In5Al3Sb8 (Cm)

In5Al3Sb8 was built from In5Al3As8 (Cm; itself made from InAs by substitution) by replacing As by Sb.

The geometry is from HSE06 (our DFT code, 420 eV cutoff) under symmetry constraints. Single-point runs followed with r2SCAN+SOC (our DFT code). Values from r2SCAN (our DFT code) follow a separate relaxation.

Computing times, on virtual CPUs of a shared AMD EPYC server
Method | k-points | One run
HSE06 (our DFT code) | 4×2×4 | 1.7 min on 4 CPUs
r2SCAN (our DFT code) | 6×4×6 | 3.2 min on 2 CPUs
r2SCAN+SOC (our DFT code) | 6×4×6 | 1.9 min on 8 CPUs
One run is the wall time to compute the 16-atom cell from scratch, at fixed geometry with those k-points, plus any analysis of its bands, orbitals and charges, which differs between methods. Semilocal runs correct the energies, forces and stresses of HSE06 (our DFT code) for a coarse k-mesh, and a single run's time leaves them out.

The HSE06 k-mesh is coarse, which can put its gap about 0.05 eV off.

The crystal is monoclinic (Cm). Its primitive cell in extended XYZ format, in Å:
16
Lattice="0 4.5244 0 -0.6943 0 7.8105 14.8346 -2.2622 -0.0083" pbc="T T T"
Al 0.656 0 2.696
Al 8.26 0 0.754
Al 11.769 0 3.62
Sb -0.006 0 0.103
Sb 14.455 0 3.776
Sb 3.079 2.262 6.814
Sb 7.28 2.262 1.879
Sb 10.857 2.262 4.797
Sb 3.328 0 2.937
Sb 6.993 0 5.94
Sb 10.923 0 1.066
In 0.279 2.262 6.552
In 4.449 2.262 1.712
In 8.036 2.262 4.615
In 11.334 2.262 7.597
In 4.187 0 5.611

Band gap (eV): HSE06 gives 0.94, r2SCAN gives 0.67, r2SCAN+SOC gives 0.49
Formation energy (eV/atom): HSE06 gives −0.242, r2SCAN gives −0.245
Volume per atom (Å³): HSE06 gives 32.76, r2SCAN gives 32.89
Harmonic-mean electron mass (m_e): r2SCAN gives 0.046

In HSE06 the gap is direct. BEEF-vdW typically makes a semiconductor's gap 0.9 eV too narrow. BEEF-vdW in the program VASP disagrees on the band gap, giving 0.00 eV. LDA in the program VASP disagrees on the band gap, giving 0.09 eV. The hybrid DSH in our DFT code has no result, as it needs a permittivity, and no sound one was reached.

At 0 K, HSE06 finds no imaginary vibration at the zone centre.